Computed properties of SnC3Si8 (Cm)

This crystal was derived from GeSi2 (Cm; itself made from Si by substitution) by replacing Ge by Sn, then replacing 75% of the Sn by C in an ordered pattern.

How was it computed?
We optimised the atoms and lattice with plane-wave PBEsol in our DFT code, keeping the symmetry. We then ran r2SCAN (VASP) on the result. For comparison we relaxed it with the machine-learned potential PET-OMAD-S.

Computing times, on virtual CPUs of a shared Intel Xeon (Granite Rapids) server
Method | k-points | One run
PBEsol (our DFT code) | 5×5×4 | 80 s on 1 CPU
r2SCAN (VASP) | 5×5×4 | not given
PET-OMAD-S | n/a | under 1 s on 1 CPU
One run is the wall time to compute the 12-atom cell from scratch, at fixed geometry with those k-points, plus any analysis of its bands, orbitals and charges, which differs between methods.

The formation energy's elemental references include diamond-cubic C.

What does the calculation predict?
Property | PBEsol | PET-OMAD-S | r2SCAN
Band gap (eV) | 0.32 | n/a | 0.62
Formation energy (eV/atom) | 0.149 | 0.136 | n/a
Volume per atom (Å³) | 15.49 | 15.42 | n/a
Bulk modulus (GPa) | 127 | 124 | n/a

In PBEsol the gap is indirect; the valence edge is mainly Si p and C p.

What is known of its stability?
At 0 K, PBEsol finds no imaginary vibration at the zone centre. In PBEsol it is unstable against its elements.

Where are the atoms?
{"space_group": "Cm (No. 8)", "abc_angstrom": [6.09, 10.513, 6.138], "angles": [90, 108.87, 90], "sites": [["Si", "2a", 0.7013, 0, 0.2671], ["Si", "4b", 0.2897, 0.1983, 0.2664], ["Si", "2a", 0.5791, 0, 0.8646], ["Si", "4b", 0.137, 0.152, 0.8659], ["Si", "4b", 0.2322, 0.3335, 0.7025], ["Sn", "2a", 0.1411, 0, 0.4152], ["C", "4b", 0.1268, 0.3342, 0.3699], ["C", "2a", 0.2571, 0, 0.7936]]}